Relaxed structures: KZnP

In strained KZnP, one Zn atom in 8 was replaced by Al or In. All runs used one cell of 24 atoms, in which the atoms and the lattice normal to the strained plane relaxed.

KZnP (P63/mmc), under -1% of biaxial strain in the (0001) plane, relaxed in vdW-DF-cx (SIESTA):
{"group": "P6_3/mmc", "cell": {"a": 4.053, "c": 10.051}, "sites": [["K", "2a", 0, 0, 0], ["P", "2c", "1/3", "2/3", 0.25], ["Zn", "2d", "1/3", "2/3", 0.75]]}

In substituting for Zn in KZnP (P63/mmc), under -1% of biaxial strain in the (0001) plane, 1 in 8, spin-polarized, relaxed in PBE (GPAW):
{"group": "P-6m2", "cell": {"a": 8.106, "c": 10.484}, "sites": [["In", "1b", 0, 0, 0.5], ["K", "2h", "1/3", "2/3", 0.2442], ["K", "6n", 0.3366, 0.1683, 0.2435], ["P", "1a", 0, 0, 0], ["P", "1f", "2/3", "1/3", 0.5], ["P", "3j", 0.0001, 0.5001, 0], ["P", "3k", 0.176, 0.3519, 0.5], ["Zn", "1e", "2/3", "1/3", 0], ["Zn", "3j", 0.1665, 0.3331, 0], ["Zn", "3k", 0.503, 0.006, 0.5]]}
